SnCd2Se2Te (Immm)

SnCd2Se2Te was modelled from SnGe2Se2Te (Immm; itself made from GeSe by substitution) by replacing Ge by Cd.

Method
Structure relaxed by PBEsol in the program GPAW. Relaxed separately: the machine-learned potential MACE-MPA-0.

Computing times, on virtual CPUs of a shared server
Method | k-points | One run
PBEsol (GPAW) | 9×9×9 | 2.5 min on 6 CPUs
TPSS (VASP) | 9×9×9 | not given
MACE-MPA-0 | n/a | under 1 s on 1 CPU
One run is the wall time to compute the 6-atom cell from scratch, at fixed geometry with those k-points, plus any analysis of its bands, orbitals and charges, which differs between methods.

A machine-learned potential finds that this structure, once disturbed, distorts and gains at least 25 meV per atom. The density of states is a broadened average over interpolated bands, and can be 20% or more from the value at the Fermi level itself.

Properties
Property | PBEsol | MACE-MPA-0
Formation energy (eV/atom) | −0.384 | −0.412
Volume per atom (Å³) | 25.01 | 26.68
Bulk modulus (GPa) | n/a | 46
Density of states at E_F (states/eV per atom) | 0.21 | n/a

It has no band gap in PBEsol, and the states at the Fermi level are mainly Te p, Se p and Sn s.

Stability
At 0 K, MACE-MPA-0 finds it unstable, with imaginary vibration at the zone centre (down to 42i cm⁻¹).

Structure
The crystal is orthorhombic, Immm (No. 71), with a = 4.117 Å, b = 5.963 Å, c = 12.223 Å. Its sites are Cd 4i (0, 0, 0.3240); Se 4j (1/2, 0, 0.1710); Sn 2a (0, 0, 0); Te 2d (0, 1/2, 0).